Relaxed structures: SnSSe

The amount of I in SnSSe was varied, by putting it in place of one S atom (site 2 of 4) in cells of 24 and 12 atoms. In each cell the atoms and the lattice relaxed.

SnSSe (Pm), relaxed in r2SCAN+D3(BJ) (VASP):
{"group": "Pm", "cell": {"a": 6.477, "b": 3.745, "c": 12.191, "beta": 90.29}, "sites": [["S", "1a", 0.3355, 0, 0.8795], ["S", "1b", 0.1701, 0.5, 0.1148], ["S", "1b", 0.8297, 0.5, 0.3802], ["S", "1b", 0.8339, 0.5, 0.8796], ["Se", "1a", 0.3289, 0, 0.3667], ["Se", "1a", 0.6647, 0, 0.6295], ["Se", "1a", 0.6713, 0, 0.1286], ["Se", "1b", 0.1659, 0.5, 0.6291], ["Sn", "1a", 0.0043, 0, 0.9972], ["Sn", "1a", 0.9955, 0, 0.4987], ["Sn", "1b", 0.4991, 0.5, 0.4981], ["Sn", "1b", 0.501, 0.5, 0.9981]]}

SnSSe (Pm), relaxed in rev-vdW-DF2 (VASP):
{"group": "Pm", "cell": {"a": 6.534, "b": 3.779, "c": 11.977, "beta": 90.2}, "sites": [["S", "1a", 0.3355, 0, 0.8757], ["S", "1b", 0.1689, 0.5, 0.1186], ["S", "1b", 0.8309, 0.5, 0.3761], ["S", "1b", 0.8334, 0.5, 0.8755], ["Se", "1a", 0.3293, 0, 0.3618], ["Se", "1a", 0.6646, 0, 0.6335], ["Se", "1a", 0.6709, 0, 0.1333], ["Se", "1b", 0.1664, 0.5, 0.6335], ["Sn", "1a", 0.0038, 0, 0.997], ["Sn", "1a", 0.9961, 0, 0.4988], ["Sn", "1b", 0.4997, 0.5, 0.4976], ["Sn", "1b", 0.5005, 0.5, 0.9984]]}

SnSSe (Pm), relaxed in LDA (CP2K):
{"group": "Pm", "cell": {"a": 6.441, "b": 3.724, "c": 11.524, "beta": 90.24}, "sites": [["S", "1a", 0.3358, 0, 0.8728], ["S", "1b", 0.169, 0.5, 0.1214], ["S", "1b", 0.8308, 0.5, 0.3734], ["S", "1b", 0.8335, 0.5, 0.8723], ["Se", "1a", 0.3287, 0, 0.3596], ["Se", "1a", 0.6642, 0, 0.636], ["Se", "1a", 0.6715, 0, 0.1357], ["Se", "1b", 0.1664, 0.5, 0.6362], ["Sn", "1a", 0.0039, 0, 0.9968], ["Sn", "1a", 0.9959, 0, 0.4994], ["Sn", "1b", 0.4992, 0.5, 0.4977], ["Sn", "1b", 0.501, 0.5, 0.9988]]}

I substituting for S (site 2 of 4) in SnSSe (Pm), 12.5% I, relaxed in r2SCAN+D3(BJ) (VASP):
24
Lattice="-6.5318 -3.7786 0.0386 6.5318 -3.7786 -0.0386 -0.0646 3.7786 12.497" pbc="T T T"
Sn 3.223 -5.668 0.051
Sn -0.061 -3.86 0.198
Sn 6.471 -3.697 0.159
Sn 3.315 -1.889 0.172
S 2.144 -3.786 1.528
S -1.101 -1.889 1.536
S -4.388 -3.771 1.567
S -1.102 -5.668 1.686
Se -2.188 -3.761 4.617
Se 1.067 -1.889 4.6
Se -2.188 -0.017 4.617
Se -5.446 -1.889 4.665
Sn 3.276 -1.889 6.142
Sn -0.016 -3.775 6.205
Sn -3.254 -1.889 6.244
Sn -0.016 -0.004 6.205
S 5.429 -1.889 7.592
S -1.083 -1.889 7.659
Se 2.192 -3.751 7.782
Se 2.192 -0.028 7.782
I 0.974 1.889 10.671
Se -2.258 -0.01 11.033
Se 4.274 0.01 10.995
S 0.965 -1.889 11.188

I substituting for S (site 2 of 4) in SnSSe (Pm), 12.5% I, relaxed in rev-vdW-DF2 (VASP):
24
Lattice="-6.5887 -3.8098 0.0398 6.5887 -3.8098 -0.0398 -0.0689 3.8098 12.2828" pbc="T T T"
Sn 3.252 -5.715 0.044
Sn -0.063 -3.892 0.207
Sn 6.526 -3.728 0.167
Sn 3.347 -1.905 0.179
S -4.423 -3.808 1.595
S 2.166 -3.811 1.555
S -1.115 -1.905 1.567
S -1.114 -5.715 1.719
Se -2.208 -3.78 4.478
Se -5.489 -1.905 4.534
Se 1.065 -1.905 4.456
Se -2.208 -0.03 4.478
Sn 3.303 -1.905 6.005
Sn -0.019 -3.805 6.098
Sn -3.283 -1.905 6.149
Sn -0.019 -0.005 6.098
S 5.462 -1.905 7.498
S -1.094 -1.905 7.581
Se 2.216 -3.765 7.697
Se 2.216 -0.044 7.697
I 0.975 1.905 10.446
Se -2.278 -0.021 10.794
Se 4.311 0.021 10.754
S 0.965 -1.905 10.954

I substituting for S (site 2 of 4) in SnSSe (Pm), 12.5% I, relaxed in LDA (CP2K):
24
Lattice="-6.4846 -3.7502 0.0428 6.4846 -3.7502 -0.0428 -0.0757 3.7502 11.9284" pbc="T T T"
Sn -3.288 -1.875 0.105
Sn -0.069 -3.831 0.222
Sn 6.416 -3.67 0.179
Sn 3.288 -1.875 0.185
S 2.127 -3.742 1.548
S -4.357 -3.758 1.591
S -1.099 -1.875 1.565
S -1.107 -5.625 1.708
Se -2.173 -3.721 4.314
Se 1.049 -1.875 4.291
Se -2.173 -0.03 4.314
Se -5.402 -1.875 4.37
Sn 3.251 -1.875 5.807
Sn -0.014 -3.745 5.899
Sn -0.014 -0.005 5.899
Sn -3.231 -1.875 5.953
S 5.38 -1.875 7.277
S -1.073 -1.875 7.362
Se 2.184 -3.708 7.468
Se 2.184 -0.043 7.468
I 0.943 1.875 10.134
Se -2.258 -0.022 10.493
Se 4.227 0.022 10.45
S 0.936 -1.875 10.64

I substituting for S (site 2 of 4) in SnSSe (Pm), 25% I, relaxed in r2SCAN+D3(BJ) (VASP):
12
Lattice="0 -3.8012 0 -6.6406 0 0.0611 0.1039 0 -12.6486" pbc="T T T"
Sn -3.181 -1.901 -12.385
Sn -0.031 0 -12.34
S -4.306 0 -11.025
S -1.077 -1.901 -10.921
Se -2.118 0 -7.97
Se -5.437 -1.901 -7.928
Sn -3.195 -1.901 -6.388
Sn -6.547 0 -6.345
S -0.995 -1.901 -4.974
Se -4.291 0 -4.79
I -5.611 -1.901 -1.739
Se -2.327 0 -1.37

I substituting for S (site 2 of 4) in SnSSe (Pm), 25% I, relaxed in rev-vdW-DF2 (VASP):
12
Lattice="0 -3.8319 0 -6.6864 0 0.0635 0.1107 0 -12.4829" pbc="T T T"
Sn -3.194 -1.916 -12.215
Sn -0.019 0 -12.155
S -4.352 0 -10.821
S -1.066 -1.916 -10.718
Se -5.475 -1.916 -7.882
Se -2.131 0 -7.927
Sn -3.217 -1.916 -6.316
Sn -6.592 0 -6.266
S -1.008 -1.916 -4.874
Se -4.316 0 -4.685
I -5.657 -1.916 -1.744
Se -2.317 0 -1.395

I substituting for S (site 2 of 4) in SnSSe (Pm), 25% I, relaxed in LDA (CP2K):
12
Lattice="0 -3.7746 0 -6.5796 0 0.0785 0.1413 0 -12.0983" pbc="T T T"
Sn -3.132 -1.887 -11.805
Sn -0.005 0 -11.751
S -4.277 0 -10.425
S -1.022 -1.887 -10.34
Se -5.353 -1.887 -7.673
Se -2.071 0 -7.722
Sn -3.135 -1.887 -6.139
Sn -6.451 0 -6.091
S -0.951 -1.887 -4.729
Se -4.214 0 -4.536
I -5.586 -1.887 -1.677
Se -2.291 0 -1.329
